Ca4Ag2InGa (R-3m)

The starting structure is a calculated one from the Alexandria database (agm004798740).

Structure relaxed by r2SCAN in our DFT code. Also run on that structure: the hybrid HSE06 (our DFT code). Relaxed separately: PBEsol (our DFT code) and the machine-learned potential PET-MAD-S 1.6.

Computing times, on virtual CPUs of a shared AMD EPYC server
Method | k-points | One run
r2SCAN (our DFT code) | 8×8×8 | 1.9 min on 1 CPU
r2SCAN (VASP) | 8×8×8 | not given
PBEsol (our DFT code) | 8×8×8 | 62 s on 1 CPU
TASK (VASP) | 8×8×8 | not given
r2SCAN+SOC (our DFT code) | 8×8×8 | 2.2 min on 2 CPUs
HSE06 (our DFT code) | 8×8×8 | 1.7 min on 16 CPUs
PET-MAD-S 1.6 | n/a | under 1 s on 1 CPU
One run is the wall time to compute the 8-atom cell from scratch, at fixed geometry with those k-points, plus any analysis of its bands, orbitals and charges, which differs between methods.

HSE06 tends to make a metal's bands too wide and its moments too large, so a GGA is often nearer to measurement. The density of states is a broadened average over interpolated bands, and can be 20% or more from the value at the Fermi level itself.

The crystal is trigonal (R-3m). Its primitive cell in JSON:
{"lattice_angstrom": [[2.6306, 4.5563, 0.0], [-2.6306, 4.5563, 0.0], [0.0, -3.0375, 8.5762]], "species": ["Ca", "Ca", "Ca", "Ca", "Ga", "Ag", "Ag", "In"], "fractional": [[0.1282, 0.1282, 0.3846], [0.8718, 0.8718, 0.6154], [0.3784, 0.3784, 0.1353], [0.6216, 0.6216, 0.8647], [0.5, 0.5, 0.5], [0.253, 0.253, 0.7591], [0.747, 0.747, 0.2409], [0.0, 0.0, 0.0]]}

At 0 K, PBEsol finds no imaginary vibration at the zone centre.

Property | r2SCAN | HSE06 | PBEsol | PET-MAD-S 1.6
Formation energy (eV/atom) | −0.396 | n/a | −0.371 | −0.406
Volume per atom (Å³) | 25.70 | n/a | 24.81 | 25.73
Bulk modulus (GPa) | n/a | n/a | 42 | 46
Density of states at E_F (states/eV per atom) | 0.59 | 0.52 | 0.61 | n/a
Shear modulus (GPa) | n/a | n/a | 20 | 20
Debye temperature from elasticity (K) | n/a | n/a | 236 | 235
Highest phonon at Γ (cm⁻¹) | n/a | n/a | 193 | 188

It has no band gap in r2SCAN. It has none in HSE06 either.